Relaxed structures: CsCl

Films of CsCl with (110) faces were cut to different thicknesses. Each has the bulk's composition, and bare surfaces. The in-plane lattice was held at the bulk's, and all atoms relaxed.

The (110) surface of CsCl (Pm-3m), 5.6 Å film, relaxed in r2SCAN (VASP):
4
Lattice="4.1392 0.0001 0 -0.0001 5.8537 0 0 0 15.8108" pbc="T T F"
Cl 2.07 0 6.512
Cs 0 2.927 6.482
Cs 0 0 9.329
Cl 2.07 2.927 9.299

The (110) surface of CsCl (Pm-3m), 5.6 Å film, relaxed in LDA (Quantum ESPRESSO):
4
Lattice="3.9638 0.0001 0 -0.0001 5.6057 0 0 0 15.8108" pbc="T T F"
Cs 0 2.803 6.538
Cl 1.982 0 6.57
Cl 1.982 2.803 9.241
Cs 0 0 9.273

The (110) surface of CsCl (Pm-3m), 8.4 Å film, relaxed in r2SCAN (VASP):
6
Lattice="4.1392 0.0001 0 -0.0001 5.8537 0 0 0 18.6217" pbc="T T F"
Cl 2.07 0 6.42
Cs 0 2.927 6.422
Cs 0 0 9.311
Cl 2.07 2.927 9.311
Cl 2.07 0 12.202
Cs 0 2.927 12.2

The (110) surface of CsCl (Pm-3m), 8.4 Å film, relaxed in LDA (Quantum ESPRESSO):
6
Lattice="3.9638 0.0001 0 -0.0001 5.6057 0 0 0 18.6217" pbc="T T F"
Cl 1.982 0 6.541
Cs 0 2.802 6.546
Cs 0 0 9.311
Cl 1.982 2.803 9.311
Cl 1.982 0 12.081
Cs 0 2.802 12.076

The (110) surface of CsCl (Pm-3m), 11.2 Å film, relaxed in r2SCAN (VASP):
8
Lattice="4.1392 0.0001 0 -0.0001 5.8537 0 0 0 21.4325" pbc="T T F"
Cl 2.07 0 6.367
Cs 0 2.926 6.356
Cs 0 0 9.247
Cl 2.07 2.926 9.226
Cl 2.07 0 12.207
Cs 0 2.926 12.185
Cs 0 0 15.077
Cl 2.07 2.926 15.065

The (110) surface of CsCl (Pm-3m), 11.2 Å film, relaxed in LDA (Quantum ESPRESSO):
8
Lattice="3.9638 0.0001 0 -0.0001 5.6057 0 0 0 21.4325" pbc="T T F"
Cs 0 2.802 6.543
Cl 1.982 0 6.555
Cs 0 0 9.313
Cl 1.982 2.802 9.289
Cl 1.982 0 12.143
Cs 0 2.802 12.12
Cs 0 0 14.889
Cl 1.982 2.802 14.878

The (110) surface of CsCl (Pm-3m), 14.1 Å film, relaxed in r2SCAN (VASP):
10
Lattice="4.1392 0.0001 0 -0.0001 5.8537 0 0 0 24.2434" pbc="T T F"
Cl 2.07 0 6.295
Cs 0 2.927 6.293
Cs 0 0 9.179
Cl 2.07 2.927 9.168
Cl 2.07 0 12.122
Cs 0 2.926 12.122
Cl 2.07 2.926 15.075
Cs 0 5.853 15.064
Cl 2.07 5.853 17.948
Cs 0 2.926 17.951

The (110) surface of CsCl (Pm-3m), 14.1 Å film, relaxed in LDA (Quantum ESPRESSO):
10
Lattice="3.9638 0.0001 0 -0.0001 5.6057 0 0 0 24.2434" pbc="T T F"
Cs 0 2.803 6.547
Cl 1.982 0 6.551
Cs 0 0 9.312
Cl 1.982 2.803 9.3
Cl 1.982 0 12.122
Cs 0 2.802 12.122
Cl 1.982 2.802 14.943
Cs 0 5.605 14.932
Cs 0 2.802 17.696
Cl 1.982 5.605 17.692
